Relaxed structures: Cu3SbTe4

Biaxial strain was applied to Cu3SbTe4 in the (001) plane. Positive strain is tensile. The atoms and the rest of the lattice relaxed, so that the only stress is the imposed one.

Cu3SbTe4 (I-42m), +1% biaxial strain in the (001) plane, relaxed in r2SCAN (VASP):
{"group": "Fmm2", "cell": {"a": 8.68, "b": 8.68, "c": 11.935}, "sites": [["Cu", "4a", 0, 0, 0.9999], ["Cu", "8b", 0.25, 0.25, 0.25], ["Sb", "4a", 0, 0, 0.5001], ["Te", "8c", 0, 0.2302, 0.1361], ["Te", "8d", 0.2303, 0, 0.8639]]}

Cu3SbTe4 (I-42m), +1% biaxial strain in the (001) plane, relaxed in PBEsol (GPAW):
{"group": "Fmm2", "cell": {"a": 8.605, "b": 8.605, "c": 11.802}, "sites": [["Cu", "4a", 0, 0, 0], ["Cu", "8b", 0.25, 0.25, 0.25], ["Sb", "4a", 0, 0, 0.5], ["Te", "8c", 0, 0.2282, 0.137], ["Te", "8d", 0.2281, 0, 0.863]]}

Cu3SbTe4 (I-42m), +2% biaxial strain in the (001) plane, relaxed in r2SCAN (VASP):
{"group": "I-42m", "cell": {"a": 6.199, "c": 11.789}, "sites": [["Cu", "2a", 0, 0, 0], ["Cu", "4d", 0, 0.5, 0.25], ["Sb", "2b", 0, 0, 0.5], ["Te", "8i", 0.2307, 0.2307, 0.8637]]}

Cu3SbTe4 (I-42m), +2% biaxial strain in the (001) plane, relaxed in PBEsol (GPAW):
{"group": "I-42m", "cell": {"a": 6.145, "c": 11.644}, "sites": [["Cu", "2b", 0, 0, 0.5], ["Cu", "4d", 0, 0.5, 0.25], ["Sb", "2a", 0, 0, 0], ["Te", "8i", 0.2284, 0.2284, 0.6372]]}

Cu3SbTe4 (I-42m), +3% biaxial strain in the (001) plane, relaxed in r2SCAN (VASP):
{"group": "I-42m", "cell": {"a": 6.259, "c": 11.639}, "sites": [["Cu", "2a", 0, 0, 0], ["Cu", "4d", 0, 0.5, 0.25], ["Sb", "2b", 0, 0, 0.5], ["Te", "8i", 0.2311, 0.2311, 0.8635]]}

Cu3SbTe4 (I-42m), +3% biaxial strain in the (001) plane, relaxed in PBEsol (GPAW):
{"group": "I-42m", "cell": {"a": 6.205, "c": 11.484}, "sites": [["Cu", "2b", 0, 0, 0.5], ["Cu", "4d", 0, 0.5, 0.25], ["Sb", "2a", 0, 0, 0], ["Te", "8i", 0.2288, 0.2288, 0.6375]]}

Cu3SbTe4 (I-42m), +3% biaxial strain in the (001) plane, other dimensions held, relaxed in r2SCAN (VASP):
{"group": "I-42m", "cell": {"a": 6.259, "c": 12.089}, "sites": [["Cu", "2a", 0, 0, 0], ["Cu", "4d", 0, 0.5, 0.25], ["Sb", "2b", 0, 0, 0.5], ["Te", "8i", 0.2315, 0.2315, 0.8642]]}

Cu3SbTe4 (I-42m), +3% biaxial strain in the (001) plane, other dimensions held, relaxed in PBEsol (GPAW):
{"group": "I-42m", "cell": {"a": 6.205, "c": 11.958}, "sites": [["Cu", "2b", 0, 0, 0.5], ["Cu", "4d", 0, 0.5, 0.25], ["Sb", "2a", 0, 0, 0], ["Te", "8i", 0.229, 0.229, 0.6367]]}
